Computed properties of Sc4PAsBi2 (Imma)

This crystal was derived from Sc4PAsBi2 (P2/m) by rearranging the As and Bi atoms into a pattern of space group C2/m.

Structure relaxed by r2SCAN in the program VASP. Relaxed separately: PBEsol (VASP) and the machine-learned potential PET-MAD-S 1.6.

Computing times, on virtual CPUs of a shared Intel Xeon server
Method | k-points | One run
r2SCAN (VASP) | 5×5×4 | 3.2 min on 12 CPUs
PBEsol (VASP) | 5×5×4 | 2.9 min on 8 CPUs
MS0 (VASP) | 5×5×4 | 5 min on 8 CPUs
PET-MAD-S 1.6 | n/a | under 1 s on 1 CPU
One run is the wall time to compute the 16-atom cell from scratch, at fixed geometry with those k-points, plus any analysis of its bands, orbitals and charges, which differs between methods.

The formation energy's elemental references include orthorhombic P. The density of states is a broadened average over interpolated bands, and can be 20% or more from the value at the Fermi level itself.

data_Sc4PAsBi2
_symmetry_space_group_name_H-M 'Imma'
_symmetry_Int_Tables_number 74
_cell_length_a 8.018
_cell_length_b 11.426
_cell_length_c 8.145
_cell_angle_alpha 90
_cell_angle_beta 90
_cell_angle_gamma 90
loop_
_atom_site_label
_atom_site_fract_x
_atom_site_fract_y
_atom_site_fract_z
P1 0.25 0.25 0.25
Sc1 0.25 0.0122 0.25
Sc2 0 0.25 0.4786
Sc3 0 0.25 0.0258
As1 0 0 0.5
Bi1 0 0 0
Bi2 0.25 0.25 0.75

At 0 K, PET-MAD-S 1.6 finds no imaginary vibration at the zone centre. In r2SCAN another ordering, of space group P2/m, lies 44 meV/atom lower.

Property | Method and value
Formation energy (eV/atom) | r2SCAN gives −1.175, PBEsol gives −1.033, PET-MAD-S 1.6 gives −1.193
Volume per atom (Å³) | r2SCAN gives 23.32, PBEsol gives 22.47, PET-MAD-S 1.6 gives 23.15
Bulk modulus (GPa) | PET-MAD-S 1.6 gives 73
Density of states within 0.4 eV of E_F (states/eV per atom) | r2SCAN gives 0.20, PBEsol gives 0.27

It has no band gap in r2SCAN, and the states at the Fermi level are mainly Sc d. PBEsol in the program GPAW has no result, as it didn't converge within the allowed steps.